Relaxed structures: Al2CS

Films of Al2CS with (110) faces were cut to different thicknesses. Each has the bulk's composition, and bare surfaces. Indices refer to the conventional cell of the ordered crystal (I-42d). The in-plane lattice was held at the bulk's, and all atoms relaxed.

Al2CS (I-42d), relaxed in HSE06:
{"group": "I-42d", "cell": {"a": 5.011, "c": 9.669}, "sites": [["Al", "8d", 0.176, 0.75, 0.125], ["C", "4a", 0, 0, 0], ["S", "4b", 0, 0, 0.5]]}

The (110) surface of Al2CS (I-42d), 5.3 Å film, relaxed in HSE06:
12
Lattice="5.9938 0.0008 0 -1.8056 5.7154 0 0 0 17.0628" pbc="T T F"
S 4.079 5.648 6.454
Al 0.38 2.042 6.905
C 1.998 2.906 6.854
Al 2.043 4.761 7.155
Al 2.861 1.985 8.265
C 2.92 0.057 8.531
S 4.97 2.947 8.531
Al -0.742 5.248 8.798
Al 2.358 5.192 9.907
C 5.919 0.078 10.208
Al 0.262 1.88 10.158
S 2.126 2.983 10.609

The (110) surface of Al2CS (I-42d), 5.3 Å film, relaxed in PBEsol:
12
Lattice="5.9946 0.0014 0 -1.8053 5.7163 0 0 0 17.0628" pbc="T T F"
S 4.1 5.624 6.463
C 2.005 2.904 6.842
Al 0.378 2.033 6.924
Al 2.042 4.767 7.158
Al 2.842 2 8.296
C 2.912 0.063 8.531
S 4.958 2.958 8.531
Al -0.761 5.262 8.767
Al 2.354 5.193 9.905
Al 0.27 1.886 10.139
C 5.924 0.074 10.221
S 2.157 2.972 10.6

The (110) surface of Al2CS (I-42d), 5.3 Å film, relaxed in r2SCAN:
12
Lattice="6.0002 -0.0003 0 -1.8086 5.7212 0 0 0 17.0628" pbc="T T F"
S 4.078 5.657 6.443
Al 0.38 2.044 6.904
C 2.001 2.909 6.854
Al 2.047 4.768 7.151
Al 2.865 1.982 8.26
C 2.926 0.054 8.531
S 4.973 2.95 8.531
Al -0.739 5.253 8.803
Al 2.359 5.192 9.912
C 5.925 0.076 10.209
Al 0.261 1.882 10.159
S 2.122 2.988 10.62

The (110) surface of Al2CS (I-42d), 7.1 Å film, relaxed in HSE06:
16
Lattice="5.9938 0.0008 0 -1.8056 5.7154 0 0 0 18.8342" pbc="T T F"
S 4.139 5.697 6.599
C 2.068 2.918 6.755
Al 0.407 2.153 6.912
Al 2.087 4.728 7.238
Al 2.955 1.95 8.116
S 5.025 2.924 8.525
C 2.937 0.053 8.555
Al -0.771 5.299 8.699
Al 2.226 5.3 10.135
C 5.934 0.053 10.28
S 2.028 2.923 10.309
Al -0.042 1.95 10.718
Al -0.91 4.728 11.596
Al 3.404 2.153 11.922
C 5.064 2.919 12.079
S 1.142 5.697 12.235

The (110) surface of Al2CS (I-42d), 7.1 Å film, relaxed in PBEsol:
16
Lattice="5.9946 0.0014 0 -1.8053 5.7163 0 0 0 18.8342" pbc="T T F"
S 4.146 5.686 6.591
C 2.077 2.917 6.737
Al 0.405 2.151 6.919
Al 2.091 4.731 7.242
Al 2.952 1.955 8.123
S 5.025 2.927 8.542
C 2.933 0.055 8.557
Al -0.777 5.306 8.695
Al 2.22 5.307 10.14
C 5.93 0.056 10.277
S 2.027 2.927 10.292
Al -0.046 1.954 10.711
Al -0.906 4.731 11.593
Al 3.402 2.152 11.915
C -0.92 2.916 12.097
S 1.149 5.686 12.244

The (110) surface of Al2CS (I-42d), 7.1 Å film, relaxed in r2SCAN:
16
Lattice="6.0002 -0.0003 0 -1.8086 5.7212 0 0 0 18.8342" pbc="T T F"
S 4.143 5.702 6.597
C 2.068 2.923 6.758
Al 0.406 2.156 6.905
Al 2.087 4.737 7.23
Al 2.956 1.951 8.117
S 5.03 2.923 8.522
C 2.942 0.052 8.554
Al -0.77 5.3 8.7
Al 2.23 5.3 10.135
C 5.942 0.051 10.28
S 2.03 2.923 10.312
Al -0.044 1.951 10.717
Al -0.913 4.738 11.604
Al 3.406 2.156 11.929
C 5.068 2.923 12.076
S 1.143 5.702 12.237

The (110) surface of Al2CS (I-42d), 8.9 Å film, relaxed in HSE06:
20
Lattice="5.9938 0.0008 0 -1.8056 5.7154 0 0 0 20.6055" pbc="T T F"
S 4.138 5.644 6.621
C 2.06 2.88 6.753
Al 0.413 2.093 6.897
Al 2.058 4.698 7.204
Al 2.898 1.941 8.18
C 2.936 0.023 8.534
S 5.006 2.898 8.522
Al -0.756 5.264 8.754
Al 2.263 5.224 10.059
C 5.94 0.04 10.303
S 2.085 2.864 10.303
Al -0.111 1.984 10.546
Al -1.059 4.85 11.852
S 2.934 0.069 12.084
C 5.051 2.91 12.072
Al 3.211 2.368 12.426
Al 0.329 2.338 13.402
Al 2.317 4.692 13.709
C 2.063 2.884 13.852
S 0.054 0.069 13.985

The (110) surface of Al2CS (I-42d), 8.9 Å film, relaxed in PBEsol:
20
Lattice="5.9946 0.0014 0 -1.8053 5.7163 0 0 0 20.6055" pbc="T T F"
S 4.145 5.63 6.614
C 2.069 2.874 6.733
Al 0.411 2.088 6.902
Al 2.061 4.698 7.206
Al 2.896 1.942 8.182
C 2.932 0.023 8.535
S 5.001 2.905 8.525
Al -0.764 5.271 8.75
Al 2.26 5.224 10.062
C 5.936 0.044 10.303
S 2.089 2.863 10.303
Al -0.111 1.989 10.544
Al -1.067 4.857 11.855
S 2.926 0.073 12.08
C 5.051 2.915 12.07
Al 3.211 2.371 12.424
Al 0.331 2.336 13.4
Al 2.322 4.696 13.703
C 2.072 2.878 13.872
S 0.07 0.069 13.991

The (110) surface of Al2CS (I-42d), 8.9 Å film, relaxed in r2SCAN:
20
Lattice="6.0002 -0.0003 0 -1.8086 5.7212 0 0 0 20.6055" pbc="T T F"
S 4.143 5.652 6.616
C 2.063 2.887 6.755
Al 0.414 2.099 6.889
Al 2.061 4.71 7.196
Al 2.902 1.944 8.179
C 2.94 0.024 8.533
S 5.013 2.899 8.52
Al -0.756 5.267 8.752
Al 2.267 5.227 10.058
C 5.948 0.038 10.303
S 2.086 2.867 10.303
Al -0.11 1.984 10.548
Al -1.058 4.854 11.854
S 2.939 0.067 12.085
C 5.055 2.91 12.073
Al 3.213 2.368 12.426
Al 0.322 2.336 13.41
Al 2.315 4.694 13.717
C 2.061 2.884 13.851
S 0.051 0.067 13.99

The (110) surface of Al2CS (I-42d), 10.6 Å film, relaxed in HSE06:
24
Lattice="5.9938 0.0008 0 -1.8056 5.7154 0 0 0 22.3769" pbc="T T F"
S 4.162 5.663 6.602
C 2.08 2.897 6.759
Al 0.433 2.11 6.913
Al 2.091 4.717 7.203
Al 2.941 1.945 8.154
C 2.956 0.038 8.519
S 5.033 2.905 8.544
Al -0.736 5.28 8.729
Al 2.263 5.267 10.072
C 5.959 0.04 10.278
S 2.075 2.897 10.301
Al -0.084 1.967 10.603
Al -0.987 4.824 11.773
S 2.978 0.039 12.076
C 5.056 2.897 12.099
Al 3.166 2.409 12.305
Al 0.167 2.423 13.648
S 5.936 0.047 13.833
C 2.053 2.896 13.858
Al 2.038 4.803 14.222
Al 2.994 1.859 15.174
Al -0.47 4.968 15.464
C 2.983 0.04 15.618
S 5.065 2.805 15.774

The (110) surface of Al2CS (I-42d), 10.6 Å film, relaxed in PBEsol:
24
Lattice="5.9946 0.0014 0 -1.8053 5.7163 0 0 0 22.3769" pbc="T T F"
S 4.171 5.651 6.595
C 2.091 2.894 6.74
Al 0.431 2.107 6.919
Al 2.096 4.718 7.204
Al 2.94 1.947 8.157
C 2.954 0.038 8.521
S 5.03 2.913 8.55
Al -0.742 5.288 8.725
Al 2.261 5.268 10.075
C 5.957 0.044 10.278
S 2.077 2.896 10.293
Al -0.085 1.971 10.603
Al -0.987 4.829 11.774
S 2.979 0.038 12.084
C 5.054 2.902 12.099
Al 3.164 2.41 12.302
Al 0.161 2.43 13.652
S 5.933 0.055 13.826
C 2.051 2.897 13.856
Al 2.037 4.806 14.22
Al 2.998 1.86 15.173
Al -0.471 4.965 15.457
C 2.993 0.035 15.637
S 5.074 2.793 15.782

The (110) surface of Al2CS (I-42d), 10.6 Å film, relaxed in r2SCAN:
24
Lattice="6.0002 -0.0003 0 -1.8086 5.7212 0 0 0 22.3769" pbc="T T F"
S 4.165 5.67 6.597
C 2.083 2.902 6.76
Al 0.432 2.116 6.902
Al 2.092 4.726 7.194
Al 2.943 1.946 8.154
C 2.96 0.037 8.518
S 5.038 2.905 8.539
Al -0.737 5.283 8.727
Al 2.266 5.268 10.071
C 5.965 0.038 10.277
S 2.077 2.897 10.302
Al -0.086 1.968 10.601
Al -0.99 4.829 11.775
S 2.981 0.037 12.075
C 5.061 2.898 12.099
Al 3.17 2.407 12.306
Al 0.167 2.422 13.65
S 5.943 0.045 13.838
C 2.055 2.897 13.859
Al 2.039 4.806 14.223
Al 2.996 1.866 15.183
Al -0.472 4.976 15.474
C 2.987 0.042 15.616
S 5.07 2.81 15.78
